Relaxed structures: CoAgCu

In CoAgCu at 3 GPa, every Co atom was replaced by Ni, Ru, Ir or Pt. Each began in the structure of CoAgCu, and the atoms and the lattice relaxed at 3 GPa within its symmetry.

NiAgCu (I4mm), at 3 GPa, relaxed in PBEsol (Quantum ESPRESSO):
{"group": "I4mm", "cell": {"a": 2.693, "c": 10.362}, "sites": [["Ag", "2a", 0, 0, 0.9991], ["Cu", "2a", 0, 0, 0.6788], ["Ni", "2a", 0, 0, 0.3221]]}

NiAgCu (I4mm), at 3 GPa, relaxed in rSCAN (VASP):
{"group": "I4mm", "cell": {"a": 2.722, "c": 10.317}, "sites": [["Ag", "2a", 0, 0, 0.999], ["Cu", "2a", 0, 0, 0.6799], ["Ni", "2a", 0, 0, 0.3211]]}

NiAgCu (I4mm), at 3 GPa, relaxed in LDA (SIESTA):
{"group": "I4mm", "cell": {"a": 2.683, "c": 10.088}, "sites": [["Ag", "2a", 0, 0, 0.9991], ["Cu", "2a", 0, 0, 0.6796], ["Ni", "2a", 0, 0, 0.3212]]}

RuAgCu (Imm2), at 3 GPa, relaxed in PBEsol (Quantum ESPRESSO):
{"group": "Imm2", "cell": {"a": 2.578, "b": 3.788, "c": 8.428}, "sites": [["Ag", "2a", 0, 0, 0.0031], ["Cu", "2a", 0, 0, 0.6726], ["Ru", "2a", 0, 0, 0.3243]]}

RuAgCu (Imm2), at 3 GPa, relaxed in LDA (SIESTA):
{"group": "Imm2", "cell": {"a": 2.565, "b": 3.764, "c": 8.309}, "sites": [["Ag", "2a", 0, 0, 0.0035], ["Cu", "2a", 0, 0, 0.6714], ["Ru", "2a", 0, 0, 0.3251]]}

IrAgCu (Imm2), at 3 GPa, relaxed in PBEsol (Quantum ESPRESSO):
{"group": "Imm2", "cell": {"a": 2.598, "b": 3.822, "c": 8.435}, "sites": [["Ag", "2a", 0, 0, 0.0027], ["Cu", "2a", 0, 0, 0.6734], ["Ir", "2a", 0, 0, 0.3239]]}

IrAgCu (Imm2), at 3 GPa, relaxed in rSCAN (VASP):
{"group": "Imm2", "cell": {"a": 2.599, "b": 3.867, "c": 8.537}, "sites": [["Ag", "2a", 0, 0, 0.0027], ["Cu", "2a", 0, 0, 0.6748], ["Ir", "2a", 0, 0, 0.3225]]}

IrAgCu (Imm2), at 3 GPa, relaxed in LDA (SIESTA):
{"group": "Imm2", "cell": {"a": 2.591, "b": 3.798, "c": 8.285}, "sites": [["Ag", "2a", 0, 0, 0.003], ["Cu", "2a", 0, 0, 0.6714], ["Ir", "2a", 0, 0, 0.3256]]}

PtAgCu (Imm2), at 3 GPa, relaxed in PBEsol (Quantum ESPRESSO):
{"group": "Imm2", "cell": {"a": 2.744, "b": 3.69, "c": 8.402}, "sites": [["Ag", "2a", 0, 0, 0.0037], ["Cu", "2a", 0, 0, 0.6716], ["Pt", "2a", 0, 0, 0.3247]]}

PtAgCu (Imm2), at 3 GPa, relaxed in rSCAN (VASP):
{"group": "Imm2", "cell": {"a": 2.769, "b": 3.696, "c": 8.502}, "sites": [["Ag", "2a", 0, 0, 0.0039], ["Cu", "2a", 0, 0, 0.6725], ["Pt", "2a", 0, 0, 0.3236]]}

PtAgCu (Imm2), at 3 GPa, relaxed in LDA (SIESTA):
{"group": "Imm2", "cell": {"a": 2.742, "b": 3.574, "c": 8.455}, "sites": [["Ag", "2a", 0, 0, 0.0052], ["Cu", "2a", 0, 0, 0.671], ["Pt", "2a", 0, 0, 0.3238]]}
